Relaxed structures: ZrNiCuAl

In ZrNiCuAl, one Cu atom in 8 was replaced by Fe, Ag or Au. All runs used one cell of 32 atoms, in which the atoms and the lattice relaxed.

ZrNiCuAl (F-43m), relaxed in PBEsol:
{"group": "F-43m", "cell": {"a": 6.109}, "sites": [["Al", "4b", 0, 0, 0.5], ["Cu", "4c", 0.25, 0.25, 0.25], ["Ni", "4d", 0.25, 0.25, 0.75], ["Zr", "4a", 0, 0, 0]]}

Fe substituting for Cu in ZrNiCuAl (F-43m), 1 in 8, spin-polarized, relaxed in PBEsol:
{"group": "F-43m", "cell": {"a": 12.203}, "sites": [["Al", "16e", 0.124, 0.124, 0.876], ["Al", "16e", 0.1252, 0.1252, 0.3748], ["Cu", "4b", 0, 0, 0.5], ["Cu", "24g", 0.0002, 0.25, 0.25], ["Fe", "4a", 0, 0, 0], ["Ni", "4c", 0.25, 0.25, 0.25], ["Ni", "4d", 0.25, 0.25, 0.75], ["Ni", "24f", 0, 0, 0.2473], ["Zr", "16e", 0.1236, 0.1236, 0.1236], ["Zr", "16e", 0.125, 0.125, 0.625]]}

Fe substituting for Cu in ZrNiCuAl (F-43m), 1 in 8, spin-polarized, relaxed in r2SCAN (doubtful):
{"group": "F-43m", "cell": {"a": 12.275}, "sites": [["Al", "16e", 0.1239, 0.1239, 0.8761], ["Al", "16e", 0.1249, 0.1249, 0.3751], ["Cu", "4b", 0, 0, 0.5], ["Cu", "24g", 0.0001, 0.25, 0.75], ["Fe", "4a", 0, 0, 0], ["Ni", "4c", 0.25, 0.25, 0.25], ["Ni", "4d", 0.25, 0.25, 0.75], ["Ni", "24f", 0, 0, 0.2489], ["Zr", "16e", 0.1246, 0.1246, 0.1246], ["Zr", "16e", 0.1251, 0.1251, 0.6251]]}

Ag substituting for Cu in ZrNiCuAl (F-43m), 1 in 8, relaxed in PBEsol:
{"group": "F-43m", "cell": {"a": 12.273}, "sites": [["Ag", "4a", 0, 0, 0], ["Al", "16e", 0.1243, 0.1243, 0.3757], ["Al", "16e", 0.1271, 0.1271, 0.8729], ["Cu", "4b", 0, 0, 0.5], ["Cu", "24g", 0.003, 0.25, 0.75], ["Ni", "4c", 0.25, 0.25, 0.25], ["Ni", "4d", 0.25, 0.25, 0.75], ["Ni", "24f", 0, 0, 0.2498], ["Zr", "16e", 0.1243, 0.1243, 0.6243], ["Zr", "16e", 0.1287, 0.1287, 0.1287]]}

Ag substituting for Cu in ZrNiCuAl (F-43m), 1 in 8, relaxed in r2SCAN:
{"group": "F-43m", "cell": {"a": 12.334}, "sites": [["Ag", "4a", 0, 0, 0], ["Al", "16e", 0.1242, 0.1242, 0.3758], ["Al", "16e", 0.1272, 0.1272, 0.8728], ["Cu", "4b", 0, 0, 0.5], ["Cu", "24g", 0.0031, 0.25, 0.75], ["Ni", "4c", 0.25, 0.25, 0.25], ["Ni", "4d", 0.25, 0.25, 0.75], ["Ni", "24f", 0, 0, 0.25], ["Zr", "16e", 0.1243, 0.1243, 0.6243], ["Zr", "16e", 0.1287, 0.1287, 0.1287]]}

Au substituting for Cu in ZrNiCuAl (F-43m), 1 in 8, relaxed in PBEsol:
{"group": "F-43m", "cell": {"a": 12.28}, "sites": [["Al", "16e", 0.1245, 0.1245, 0.3755], ["Al", "16e", 0.1274, 0.1274, 0.8726], ["Au", "4a", 0, 0, 0], ["Cu", "4b", 0, 0, 0.5], ["Cu", "24g", 0.0032, 0.25, 0.75], ["Ni", "4c", 0.25, 0.25, 0.25], ["Ni", "4d", 0.25, 0.25, 0.75], ["Ni", "24f", 0, 0, 0.2508], ["Zr", "16e", 0.1242, 0.1242, 0.6242], ["Zr", "16e", 0.1289, 0.1289, 0.1289]]}

Au substituting for Cu in ZrNiCuAl (F-43m), 1 in 8, relaxed in r2SCAN:
{"group": "F-43m", "cell": {"a": 12.34}, "sites": [["Al", "16e", 0.1245, 0.1245, 0.3755], ["Al", "16e", 0.1273, 0.1273, 0.8727], ["Au", "4a", 0, 0, 0], ["Cu", "4b", 0, 0, 0.5], ["Cu", "24g", 0.0033, 0.25, 0.75], ["Ni", "4c", 0.25, 0.25, 0.25], ["Ni", "4d", 0.25, 0.25, 0.75], ["Ni", "24f", 0, 0, 0.2513], ["Zr", "16e", 0.1242, 0.1242, 0.6242], ["Zr", "16e", 0.1289, 0.1289, 0.1289]]}
